Relaxed structures from a DFT study of Na on Ga's site in Ga2O3 (C2/m)

They can include metastable forms and reference structures, such as a clean host or a free molecule. Learned potentials proposed many of the starting structures, and made any amorphous part.

A periodic cell (Ga31NaO48, charge -1, atomic moments summing to 0.9 μB), relaxed in r2SCAN:
80
Lattice="7.5168 1.5199 -5.6385 -6.1282 7.5993 -0.0024 4.7396 7.5993 5.6432" pbc="T T T"
O 3.406 6.031 -5.298
Ga 5.334 3.022 -4.598
Ga 5.315 6.07 -4.607
O 7.236 3.042 -4.25
O 1.103 7.594 -4.243
Ga 8.236 4.559 -3.973
Ga 2.105 6.078 -3.982
Ga 2.131 9.118 -4.005
O 4.979 1.508 -3.438
O 4.962 4.521 -3.442
O 4.783 7.38 -3.336
O 2.542 3.042 -2.222
O 2.533 6.081 -2.197
O 8.732 7.586 -2.183
O 2.562 9.112 -2.209
O 2.559 12.169 -2.193
Ga 5.447 4.558 -1.675
Ga 5.422 7.57 -1.659
Ga -0.71 9.142 -1.654
Ga 5.423 10.646 -1.67
Ga -0.718 6.068 -1.649
O 0.309 4.56 -1.382
O 6.427 9.107 -1.443
O 0.328 10.645 -1.376
O 6.442 12.147 -1.358
O 6.45 6.07 -1.344
O 0.277 7.603 -1.324
Ga 8.344 9.115 -1.051
Ga 2.228 10.639 -1.051
Ga 2.225 1.501 -1.031
Ga 2.213 4.548 -1.049
Ga 8.348 6.078 -1.025
Ga 2.208 7.604 -1.038
O 4.108 4.593 -0.373
O -2.056 5.9 -0.42
O 10.246 9.107 -0.352
O -2.054 9.288 -0.428
O 4.113 13.668 -0.356
O 4.096 7.61 -0.34
O 4.104 10.64 -0.339
O -4.251 7.593 0.209
O 2.013 3.078 0.335
O 2.059 6.078 0.343
O 2.065 9.137 0.347
O 8.185 7.599 0.352
O 8.172 10.61 0.35
O 2.05 12.16 0.366
Ga 3.943 6.089 1.036
Ga -2.208 10.632 1.021
Ga 3.951 15.195 1.046
Na -2.241 7.593 1.052
Ga 3.943 9.123 1.052
Ga 3.937 12.162 1.052
O 5.853 9.114 1.338
O -0.286 4.565 1.404
O 5.851 6.087 1.361
O -0.156 7.598 1.4
O -0.288 10.629 1.378
O 5.839 12.158 1.374
Ga 0.757 6.061 1.677
Ga 6.853 7.6 1.662
Ga 0.751 9.136 1.673
Ga 6.836 10.64 1.654
Ga 0.698 12.157 1.659
O 3.576 4.583 2.181
O 3.576 7.605 2.207
O 3.572 10.643 2.205
O 3.586 13.683 2.205
O -2.727 9.321 2.293
O 1.161 12.142 3.424
O 1.224 15.192 3.411
O 1.209 9.125 3.452
Ga 4.074 7.589 3.984
Ga 4.046 10.643 3.982
Ga -2.081 12.135 3.951
O 5.047 9.128 4.214
O -1.085 13.65 4.222
Ga 0.827 10.639 4.604
Ga 0.834 13.684 4.612
O 2.718 10.599 5.29

A periodic cell (Ga31NaO48, charge +1, atomic moments summing to 0.9 μB), relaxed in r2SCAN:
80
Lattice="7.5168 1.5199 -5.6385 -6.1282 7.5993 -0.0024 4.7396 7.5993 5.6432" pbc="T T T"
O 3.557 6.167 -5.186
Ga 5.425 5.751 -4.587
Ga 5.249 2.925 -4.546
O 7.156 3.011 -4.234
O 1.05 7.526 -4.241
Ga 2.117 6.042 -3.992
Ga 2.005 9.078 -3.97
Ga 8.308 4.436 -3.918
O 4.875 1.415 -3.425
O 4.873 4.463 -3.378
O 2.493 3.017 -2.224
O 2.56 6.088 -2.212
O 8.742 7.571 -2.201
O 2.614 9.083 -2.23
O 2.538 12.102 -2.145
Ga -0.48 6.129 -1.919
Ga 5.422 4.574 -1.613
Ga -0.781 9.132 -1.628
Ga 5.398 10.678 -1.627
O 6.42 9.13 -1.471
O 0.291 4.591 -1.35
O 6.414 6.119 -1.445
O 0.31 7.653 -1.356
O 0.28 10.63 -1.4
O 6.437 12.184 -1.266
Ga 8.352 9.149 -1.166
Ga 2.225 4.546 -1.05
Ga 8.334 6.04 -1.1
Ga 2.222 7.602 -1.051
Ga 2.181 10.594 -1.035
Ga 2.21 1.522 -0.925
O -2.069 6.213 -0.826
Ga 5.845 7.631 -0.6
O 4.06 13.666 -0.386
O 4.081 4.608 -0.339
O 10.182 9.093 -0.334
O -2.07 9.252 -0.345
O 4.088 10.616 -0.295
O 4.056 7.611 -0.247
O 1.992 3.07 0.334
O 1.993 6.079 0.335
O -4.256 7.555 0.329
O 8.019 7.612 0.278
O 2.017 9.139 0.335
O 8.155 10.645 0.344
O -1.51 5.949 0.389
O 2 12.158 0.358
Ga 3.893 12.136 0.99
Ga 3.921 15.168 0.956
Ga 3.831 6.116 1.097
Ga 3.844 9.138 1.113
Ga -2.201 10.637 1.051
O 5.851 9.035 1.249
O 5.854 6.21 1.279
O -0.296 10.686 1.396
O 5.808 12.153 1.402
Na -2.393 7.596 1.505
O -0.266 4.423 1.589
O -0.221 7.606 1.581
Ga 0.692 9.157 1.64
Ga 6.802 10.617 1.642
Ga 0.681 6.034 1.664
Ga 0.672 12.222 1.659
Ga 6.965 7.629 1.826
O 3.486 13.679 2.098
O 3.565 4.614 2.183
O 3.555 10.665 2.229
O 3.502 7.635 2.26
O -2.782 9.469 2.386
O 1.219 9.172 3.415
O 1.068 12.22 3.464
O 1.159 15.217 3.546
Ga -2.127 12.117 3.938
Ga 4.02 7.621 4.01
Ga 4.081 10.65 3.976
O 5.032 9.124 4.262
O -1.187 13.66 4.261
Ga 0.813 10.647 4.562
Ga 0.65 13.713 4.682
O 2.708 10.603 5.258

A periodic cell (Ga31NaO48, charge +3, atomic moments summing to 2.6 μB), relaxed in r2SCAN:
80
Lattice="7.5168 1.5199 -5.6385 -6.1282 7.5993 -0.0024 4.7396 7.5993 5.6432" pbc="T T T"
O 3.543 6.178 -5.192
Ga 5.365 5.746 -4.599
Ga 5.214 2.914 -4.544
O 7.116 2.999 -4.247
O 1.019 7.512 -4.213
Ga 8.22 4.445 -3.99
Ga 2.101 6.032 -4.005
Ga 1.969 9.067 -3.986
Na 4.945 8.931 -3.766
O 4.844 1.401 -3.415
O 4.846 4.458 -3.383
O 2.637 9.08 -2.255
O 2.513 3.006 -2.197
O 2.53 6.09 -2.219
O 8.728 7.578 -2.223
O 2.679 12.047 -2.245
Ga -0.415 6.152 -1.959
Ga 5.421 4.576 -1.629
Ga -0.796 9.142 -1.62
O 6.407 9.092 -1.558
O 6.46 6.09 -1.474
Ga 5.467 10.682 -1.468
O 0.294 10.636 -1.423
O 0.287 4.602 -1.33
O 0.301 7.667 -1.28
O 6.452 12.208 -1.261
Ga 2.22 4.55 -1.066
Ga 8.369 6.012 -1.13
Ga 2.251 7.605 -1.06
Ga 8.363 9.142 -1.136
Ga 2.185 10.574 -1.054
Ga 2.218 1.513 -0.887
O -2.044 6.166 -0.831
Ga 5.897 7.584 -0.566
O 4.082 4.63 -0.351
O 4.056 13.658 -0.396
O 4.086 7.611 -0.256
O 10.174 9.088 -0.331
O -2.054 9.258 -0.285
O 4.077 10.609 -0.282
O 1.994 6.096 0.339
O 7.994 7.615 0.253
O 2.023 9.124 0.327
O 8.133 10.637 0.328
O 1.996 12.146 0.304
O 2.002 3.076 0.36
O -1.584 6.036 0.41
O -4.23 7.549 0.367
Ga 3.909 15.163 0.948
Ga -2.196 10.718 0.986
Ga 3.878 12.13 1.01
Ga 3.845 6.136 1.101
Ga 3.863 9.126 1.121
O 5.876 9.037 1.231
O 5.877 6.237 1.266
O -0.311 10.696 1.409
O 5.795 12.138 1.411
O -0.32 4.455 1.549
O -0.278 7.634 1.606
Ga 0.735 9.215 1.634
Ga 0.68 12.241 1.641
Ga 0.709 6.008 1.654
Ga 6.816 10.619 1.673
Ga 6.999 7.648 1.855
O 3.461 13.68 2.101
O 3.58 4.618 2.179
O 3.532 10.654 2.23
O 3.502 7.639 2.266
O -2.773 9.499 2.466
O 1.188 9.149 3.406
O 1.062 12.233 3.448
O 1.197 15.213 3.581
Ga -2.117 12.142 3.938
Ga 4.018 7.644 4.017
Ga 4.081 10.66 3.972
O 5.045 9.136 4.272
O -1.195 13.682 4.282
Ga 0.832 10.658 4.538
Ga 0.632 13.713 4.684
O 2.695 10.607 5.246

A periodic cell (Ga31NaO48), relaxed in r2SCAN:
80
Lattice="7.5168 1.5199 -5.6385 -6.1282 7.5993 -0.0024 4.7396 7.5993 5.6432" pbc="T T T"
O 3.439 6.044 -5.274
Ga 5.403 5.937 -4.842
Ga 5.349 3.011 -4.609
O 7.245 3.068 -4.274
O 1.114 7.594 -4.295
Ga 8.242 4.575 -3.974
Ga 2.078 6.069 -3.999
Ga 2.149 9.124 -4.012
O 4.974 4.619 -3.509
O 5.009 1.525 -3.437
O 4.607 8.352 -3.061
O 4.605 9.875 -3.064
O 2.537 3.067 -2.218
O 2.553 6.125 -2.225
O 8.817 7.552 -2.174
O 2.205 9.124 -2.171
O 2.612 12.162 -2.205
Ga 5.437 4.651 -1.746
Ga -0.721 6.052 -1.678
Ga -0.603 9.172 -1.682
O 6.434 6.177 -1.495
Ga 5.452 7.708 -1.514
Ga 5.452 10.54 -1.529
O 6.387 12.092 -1.464
O 0.305 4.547 -1.373
O 0.271 10.761 -1.328
O 0.202 7.573 -1.233
O 6.535 9.123 -1.159
Ga 2.244 1.496 -1.056
Ga 2.194 4.59 -1.092
Ga 8.432 9.103 -1.058
Ga 8.355 6.083 -1.028
Ga 2.145 7.607 -1.022
Ga 2.183 10.656 -1.035
O -2.068 5.834 -0.45
O -2.018 9.355 -0.481
O 4.101 4.689 -0.448
O 4.12 13.641 -0.358
O 4.05 7.636 -0.308
O 10.272 9.101 -0.339
O 4.061 10.626 -0.31
O -4.23 7.585 0.194
O 2.043 6.066 0.342
O 2.014 12.178 0.349
O 2.075 3.046 0.378
O 8.209 7.58 0.37
O 2.028 9.144 0.383
O 8.201 10.647 0.375
Na -2.066 7.601 0.742
Ga -2.116 10.787 0.766
Ga 3.925 12.158 1.04
Ga 3.962 15.19 1.048
Ga 3.915 6.124 1.051
Ga 3.896 9.124 1.092
O 5.839 6.085 1.303
O 5.843 12.138 1.334
O -0.305 4.583 1.401
O 5.818 9.104 1.426
O -0.338 10.597 1.408
O -0.195 7.578 1.629
Ga 0.759 6.083 1.7
Ga 6.857 7.593 1.659
Ga 0.727 9.096 1.704
Ga 6.843 10.62 1.652
Ga 0.669 12.142 1.654
O 3.594 4.514 2.122
O 3.547 7.595 2.238
O 3.543 10.661 2.203
O 3.6 13.671 2.191
O 1.111 12.123 3.421
O 1.246 15.171 3.406
O 1.238 9.127 3.468
Ga 4.088 10.614 3.939
Ga -2.128 12.111 3.917
Ga 4.095 7.576 3.999
O 5.074 9.11 4.218
O -1.1 13.61 4.179
Ga 0.797 10.611 4.578
Ga 0.804 13.672 4.596
O 2.737 10.546 5.222

A periodic cell (Ga63NaO96, charge -2), relaxed in r2SCAN:
160
Lattice="0 -12.1589 0 10.8679 0 5.6456 -2.7772 -6.0795 11.2817" pbc="T T T"
O -0.301 -10.636 1.405
O -0.303 -7.602 1.39
O -0.303 -4.56 1.39
O -0.3 -1.523 1.403
Ga 0.746 -12.159 1.642
Ga 0.722 -9.125 1.672
Ga 0.7 -6.081 1.662
Ga 0.722 -3.035 1.673
O 3.571 -7.572 2.191
O 3.568 -4.593 2.192
O 3.351 -10.427 2.308
O 3.353 -1.739 2.309
O 1.149 -12.16 3.444
O 1.16 -6.079 3.441
O 1.109 -9.096 3.464
O 1.105 -3.062 3.465
Ga 4.021 -10.624 3.95
Ga 4.037 -7.611 3.957
Ga 4.039 -4.555 3.958
Ga 4.021 -1.541 3.952
O 5.02 -12.161 4.256
O 5.049 -9.113 4.308
O 5.033 -6.083 4.274
O 5.049 -3.052 4.313
Ga 0.82 -13.68 4.594
Ga 6.941 -12.161 4.582
Ga 0.822 -10.639 4.591
Ga 6.946 -9.117 4.61
Ga 0.804 -7.591 4.607
Ga 6.935 -6.082 4.606
Ga 0.804 -4.568 4.607
Ga 6.947 -3.046 4.612
O 2.701 -13.679 5.31
O 8.843 -12.16 5.297
O 2.7 -10.642 5.309
O 8.836 -9.111 5.302
O 2.703 -7.601 5.278
O 8.826 -6.082 5.296
O 2.703 -4.558 5.279
O 8.837 -3.052 5.302
O 0.642 -12.161 6.001
O 6.78 -10.646 6.007
O 0.64 -9.116 6.005
O 6.776 -7.597 6.011
O 0.643 -6.08 5.995
O 6.777 -4.565 6.012
O 0.64 -3.042 6.006
O 6.781 -1.515 6.008
Ga 2.535 -12.16 6.691
Ga 8.674 -10.644 6.691
Ga 2.534 -9.123 6.688
Ga 8.667 -7.602 6.695
Ga 2.539 -6.08 6.687
Ga 8.667 -4.56 6.695
Ga 2.534 -3.037 6.689
Ga 8.675 -1.518 6.69
O -1.699 -13.672 7.001
O 4.448 -12.161 7.026
O -1.699 -10.649 7.001
O 4.447 -9.124 7.029
O -1.693 -7.6 6.993
O 4.449 -6.08 7.013
O -1.693 -4.563 6.994
O 4.447 -3.037 7.032
Ga -0.706 -15.196 7.299
Ga 5.447 -13.678 7.308
Ga -0.693 -12.161 7.305
Ga 5.446 -10.643 7.307
Ga -0.705 -9.125 7.3
Ga 5.436 -7.601 7.311
Ga -0.694 -6.082 7.304
Ga 5.438 -4.559 7.313
O 2.196 -7.601 7.837
O 2.195 -4.559 7.837
O 2.175 -13.678 7.855
O 8.298 -12.16 7.854
O 2.175 -10.64 7.854
O 8.295 -9.121 7.853
O 8.295 -6.081 7.85
O 8.296 -3.04 7.854
O -0.176 -6.081 9.045
O -0.263 -15.183 9.06
O 5.927 -13.675 9.079
O -0.233 -12.16 9.074
O 5.926 -10.641 9.079
O -0.262 -9.139 9.061
O 5.918 -7.592 9.08
O 5.919 -4.566 9.081
Ga 2.641 -13.679 9.631
Ga 8.781 -12.158 9.621
Ga 2.642 -10.634 9.631
Ga 8.783 -9.12 9.621
Ga 2.621 -7.611 9.636
Ga 8.754 -6.078 9.626
Ga 2.623 -4.543 9.635
Ga 8.784 -3.037 9.622
O 3.665 -15.188 9.894
O 9.769 -13.676 9.927
O 3.652 -12.157 9.9
O 9.769 -10.64 9.925
O 3.664 -9.126 9.895
O 9.755 -7.589 9.919
O 3.626 -6.078 9.897
O 9.756 -4.568 9.921
Ga 5.557 -15.198 10.236
Ga -0.583 -13.683 10.241
Ga 5.55 -12.158 10.237
Ga -0.585 -10.638 10.241
Ga 5.557 -9.118 10.235
Ga -0.562 -16.734 10.252
Ga -0.563 -7.587 10.253
Ga 5.526 -6.079 10.252
O 1.281 -16.543 10.856
O 7.447 -15.19 10.924
O 1.309 -13.65 10.922
O 7.438 -12.159 10.923
O 1.31 -10.669 10.925
O 7.447 -9.129 10.924
O 1.28 -7.778 10.856
O 7.427 -6.08 10.931
O -0.91 -6.081 11.489
O -0.783 -15.152 11.613
O 5.385 -13.676 11.636
O -0.763 -12.159 11.628
O 5.385 -10.643 11.636
O -0.784 -9.169 11.612
O 5.408 -7.624 11.627
O 5.408 -4.537 11.627
Ga 1.129 -15.234 12.334
Ga 7.267 -13.677 12.323
Ga 1.15 -12.161 12.307
Ga 7.268 -10.643 12.322
Ga 1.13 -9.089 12.334
Ga 7.271 -7.601 12.328
Ga 7.27 -4.56 12.328
Na 1.117 -6.083 12.356
O 3.065 -15.207 12.679
O 3.072 -12.162 12.657
O 3.065 -9.119 12.684
O 3.194 -6.083 12.716
Ga 4.082 -16.723 12.966
Ga 4.049 -13.688 12.952
Ga 4.051 -10.638 12.953
Ga 4.082 -7.602 12.967
O 6.905 -15.191 13.478
O 6.898 -12.16 13.48
O 6.903 -9.129 13.477
O 6.914 -6.081 13.489
O 4.535 -13.675 14.729
O 4.535 -10.648 14.729
O 4.567 -16.698 14.752
O 4.568 -7.625 14.753
Ga 7.379 -15.192 15.256
Ga 7.368 -12.16 15.255
Ga 7.378 -9.127 15.255
Ga 7.406 -6.08 15.27
O 8.374 -16.7 15.506
O 8.364 -13.669 15.538
O 8.363 -10.65 15.537
O 8.374 -7.619 15.506

A periodic cell (Ga63NaO96), relaxed in r2SCAN:
160
Lattice="0 -12.1589 0 10.8679 0 5.6456 -2.7772 -6.0795 11.2817" pbc="T T T"
O -0.197 -10.704 1.359
O -0.277 -7.626 1.384
O -0.285 -4.52 1.382
O 2.138 -1.128 1.441
Ga 0.769 -2.983 1.628
Ga 0.767 -9.144 1.679
Ga 0.674 -6.069 1.654
Ga 0.588 -12.229 1.962
O 3.548 -7.588 2.2
O 3.565 -4.57 2.166
O 3.331 -1.639 2.181
O 3.297 -10.462 2.251
O 1.159 -6.067 3.432
O 1.151 -3.012 3.44
O 1.105 -9.106 3.474
O 1.171 -12.141 3.646
Ga 3.961 -10.59 3.92
Ga 4.017 -4.546 3.945
Ga 4.036 -7.598 3.968
Ga 3.96 -1.472 4.019
O 4.98 -12.13 4.182
O 4.984 -2.986 4.185
O 5.031 -9.115 4.277
O 5.02 -6.064 4.265
Ga 6.919 -12.153 4.566
Ga 6.936 -9.126 4.612
Ga 0.804 -7.578 4.594
Ga 6.93 -6.083 4.605
Ga 0.812 -4.547 4.568
Ga 6.917 -3.039 4.595
Ga 0.775 -13.698 4.69
Ga 0.798 -10.6 4.69
O 2.679 -13.682 5.339
O 8.844 -12.163 5.289
O 2.703 -10.622 5.329
O 8.853 -9.143 5.305
O 2.697 -7.594 5.282
O 8.818 -6.086 5.3
O 2.697 -4.552 5.275
O 8.821 -3.043 5.292
O 6.777 -10.656 5.994
O 0.639 -9.107 6.005
O 6.787 -7.606 6.006
O 0.641 -6.076 6.009
O 6.765 -4.549 5.987
O 0.638 -3.046 5.991
O 6.747 -1.507 5.983
O 0.631 -12.161 6.084
Ga 2.529 -12.151 6.724
Ga 8.69 -10.657 6.672
Ga 2.551 -9.114 6.691
Ga 8.684 -7.61 6.694
Ga 2.545 -6.082 6.671
Ga 8.674 -4.551 6.688
Ga 2.539 -3.051 6.711
Ga 8.623 -1.524 6.678
O 4.449 -12.163 7.006
O 4.456 -9.115 7.033
O 4.45 -6.084 7.018
O 4.454 -3.053 7.003
O 10.506 -1.524 7.03
O -1.685 -7.603 7.055
O -1.679 -4.591 7.051
Ga -0.751 -15.18 7.216
Ga -0.74 -9.163 7.235
Ga 5.433 -13.684 7.317
Ga -0.739 -12.174 7.319
Ga 5.447 -10.643 7.302
Ga 5.455 -7.598 7.316
Ga -0.667 -6.1 7.338
Ga 5.452 -4.569 7.315
O 8.316 -12.151 7.85
O 8.338 -9.144 7.84
O 2.169 -7.594 7.839
O 8.321 -6.078 7.845
O 2.165 -4.575 7.84
O 8.252 -3.042 7.843
O 2.199 -13.691 7.863
O 2.195 -10.627 7.858
O -0.231 -15.088 8.96
O -0.227 -9.262 8.975
O 5.934 -13.691 9.081
O -0.229 -12.196 9.067
O 5.925 -10.648 9.078
O 5.936 -7.593 9.086
O 5.922 -4.582 9.088
O -0.268 -6.116 9.178
Ga 2.648 -13.698 9.64
Ga 8.737 -12.152 9.641
Ga 2.687 -10.654 9.612
Ga 8.783 -9.12 9.619
Ga 2.661 -7.622 9.611
Ga 8.765 -6.07 9.627
Ga 2.653 -4.558 9.619
Ga 8.76 -3.034 9.603
O -2.424 -16.741 9.933
O 3.667 -15.21 9.899
O 9.755 -13.67 9.904
O 3.665 -12.183 9.899
O 9.766 -10.647 9.913
O 3.672 -9.13 9.912
O 9.755 -7.589 9.938
O 3.631 -6.089 9.91
O 9.761 -4.548 9.924
Ga -0.512 -16.563 10.047
O -2.428 -7.633 9.982
Ga -0.514 -7.811 10.114
Ga 5.565 -15.216 10.242
Ga -0.597 -13.666 10.248
Ga 5.551 -12.171 10.236
Ga -0.606 -10.731 10.211
Ga 5.574 -9.123 10.233
Ga 5.541 -6.089 10.27
O 1.239 -16.558 10.793
O 1.264 -7.798 10.811
O 7.449 -15.207 10.935
O 1.307 -13.672 10.927
O 7.406 -12.165 10.933
O 1.339 -10.724 10.889
O 7.453 -9.133 10.935
O 7.448 -6.086 10.95
O -0.755 -9.312 11.529
O -0.779 -15.182 11.56
O 5.367 -13.706 11.643
O -0.762 -12.195 11.632
O 5.366 -10.635 11.642
O 5.415 -7.626 11.634
O 5.414 -4.556 11.639
Ga 1.173 -9.215 12.184
Na 1.179 -6.028 12.217
Ga 1.12 -15.228 12.329
Ga 7.226 -13.695 12.332
Ga 1.146 -12.192 12.316
Ga 7.228 -10.648 12.338
Ga 7.276 -7.606 12.334
Ga 7.274 -4.582 12.338
O 9.125 -13.668 12.613
O 9.129 -10.673 12.623
O 3.042 -15.228 12.666
O 3.057 -12.175 12.658
O 3.032 -9.107 12.673
O 3.195 -6.091 12.697
Ga 4.028 -10.642 12.948
Ga 4.082 -16.732 12.966
Ga 4.032 -13.704 12.959
Ga 4.089 -7.604 12.96
O 6.927 -15.228 13.501
O 6.855 -12.174 13.481
O 6.92 -9.115 13.505
O 6.945 -6.099 13.523
O 4.559 -16.701 14.745
O 4.523 -13.685 14.732
O 4.499 -10.637 14.723
O 4.547 -7.619 14.747
Ga 7.337 -12.186 15.247
Ga 7.398 -15.23 15.274
Ga 7.385 -9.136 15.281
Ga 7.433 -6.108 15.296
O 8.361 -13.686 15.528
O 8.349 -10.681 15.514

A periodic cell (Ga63NaO96, charge -1, atomic moments summing to 0.9 μB), relaxed in r2SCAN:
160
Lattice="0 -12.1589 0 10.8679 0 5.6456 -2.7772 -6.0795 11.2817" pbc="T T T"
O -0.311 -10.63 1.399
O -0.307 -7.596 1.39
O -0.307 -4.564 1.389
O -0.311 -1.526 1.403
Ga 0.716 -12.157 1.635
Ga 0.703 -9.119 1.663
Ga 0.703 -6.079 1.662
Ga 0.704 -3.04 1.663
O 3.573 -7.573 2.193
O 3.571 -4.589 2.194
O 3.415 -10.431 2.309
O 3.402 -1.734 2.311
O 1.163 -12.157 3.431
O 1.143 -9.11 3.448
O 1.17 -6.079 3.439
O 1.143 -3.047 3.448
Ga 4.035 -10.618 3.991
Ga 4.041 -7.604 3.96
Ga 4.042 -4.557 3.961
Ga 4.034 -1.545 3.992
O 5.032 -12.16 4.219
O 5.053 -9.107 4.306
O 5.036 -6.081 4.276
O 5.053 -3.054 4.31
Ga 0.817 -13.674 4.593
Ga 6.949 -12.16 4.595
Ga 0.818 -10.641 4.594
Ga 6.949 -9.111 4.613
Ga 0.812 -7.593 4.601
Ga 6.94 -6.079 4.606
Ga 0.814 -4.563 4.602
Ga 6.95 -3.049 4.613
O 2.7 -13.674 5.309
O 8.84 -12.159 5.296
O 2.7 -10.642 5.307
O 8.832 -9.111 5.3
O 2.707 -7.603 5.279
O 8.825 -6.081 5.296
O 2.707 -4.555 5.28
O 8.833 -3.049 5.299
O 0.642 -12.158 5.997
O 6.775 -10.644 6.002
O 0.644 -9.115 5.999
O 6.776 -7.595 6.009
O 0.652 -6.079 5.993
O 6.775 -4.564 6.01
O 0.643 -3.04 6
O 6.775 -1.514 6.003
Ga 2.53 -12.159 6.697
Ga 8.665 -10.64 6.692
Ga 2.534 -9.12 6.691
Ga 8.661 -7.598 6.696
Ga 2.541 -6.079 6.685
Ga 8.661 -4.562 6.696
Ga 2.533 -3.038 6.692
Ga 8.665 -1.52 6.692
O -1.697 -13.674 7.001
O 4.447 -12.159 7.009
O -1.696 -10.644 7
O 4.445 -9.124 7.025
O -1.686 -7.596 6.994
O 4.446 -6.08 7.025
O -1.686 -4.564 6.995
O 4.444 -3.035 7.028
Ga -0.702 -15.196 7.298
Ga 5.445 -13.677 7.31
Ga -0.697 -12.16 7.303
Ga 5.445 -10.642 7.309
Ga -0.701 -9.123 7.298
Ga 5.438 -7.602 7.309
Ga -0.683 -6.08 7.306
Ga 5.437 -4.557 7.31
O 2.195 -7.597 7.842
O 2.195 -4.561 7.842
O 2.172 -13.679 7.855
O 8.292 -12.159 7.851
O 2.173 -10.638 7.854
O 8.291 -9.117 7.853
O 8.292 -6.08 7.854
O 8.289 -3.041 7.853
O -0.26 -15.185 9.064
O 5.926 -13.674 9.079
O -0.231 -12.159 9.072
O 5.925 -10.642 9.078
O -0.257 -9.133 9.063
O 5.911 -7.593 9.081
O -0.172 -6.08 9.053
O 5.91 -4.566 9.081
Ga 2.645 -13.678 9.629
Ga 8.776 -12.157 9.619
Ga 2.645 -10.635 9.629
Ga 8.78 -9.119 9.62
Ga 2.62 -7.616 9.637
Ga 8.77 -6.077 9.623
Ga 2.622 -4.541 9.636
Ga 8.781 -3.036 9.62
O 3.663 -15.19 9.897
O 9.772 -13.675 9.918
O 3.652 -12.157 9.899
O 9.773 -10.639 9.916
O 3.663 -9.125 9.9
O 9.769 -7.595 9.912
O 3.617 -6.079 9.949
O 9.77 -4.56 9.912
Ga 5.559 -15.195 10.234
Ga -0.588 -13.68 10.238
Ga 5.553 -12.158 10.238
Ga -0.589 -10.639 10.237
Ga 5.559 -9.122 10.233
Ga 5.544 -6.08 10.247
Ga -0.57 -16.733 10.254
Ga -0.571 -7.585 10.254
O 1.282 -16.543 10.865
O 7.447 -15.193 10.924
O 1.309 -13.65 10.923
O 7.44 -12.157 10.925
O 1.308 -10.668 10.923
O 7.446 -9.124 10.924
O 1.281 -7.777 10.867
O 7.439 -6.08 10.928
O -0.916 -6.08 11.499
O -0.779 -15.158 11.624
O 5.385 -13.676 11.635
O -0.759 -12.158 11.63
O 5.384 -10.64 11.635
O -0.779 -9.162 11.622
O 5.406 -7.616 11.627
O 5.406 -4.544 11.627
Ga 1.137 -15.2 12.31
Ga 7.268 -13.676 12.323
Ga 1.148 -12.159 12.312
Ga 7.267 -10.642 12.323
Ga 1.136 -9.12 12.311
Ga 7.279 -7.599 12.327
Na 1.1 -6.081 12.339
Ga 7.279 -4.56 12.327
O 3.067 -15.203 12.677
O 3.068 -12.16 12.656
O 3.064 -9.117 12.683
O 3.189 -6.08 12.681
Ga 4.1 -16.702 12.966
Ga 4.055 -13.68 12.953
Ga 4.055 -10.64 12.952
Ga 4.1 -7.618 12.966
O 6.9 -15.194 13.476
O 6.9 -12.159 13.48
O 6.9 -9.124 13.475
O 6.911 -6.08 13.486
O 4.556 -16.702 14.747
O 4.536 -13.674 14.728
O 4.535 -10.645 14.727
O 4.557 -7.616 14.747
Ga 7.374 -15.191 15.253
Ga 7.367 -12.158 15.256
Ga 7.374 -9.126 15.252
Ga 7.404 -6.079 15.267
O 8.373 -16.699 15.507
O 8.363 -13.671 15.541
O 8.363 -10.647 15.54
O 8.372 -7.618 15.509
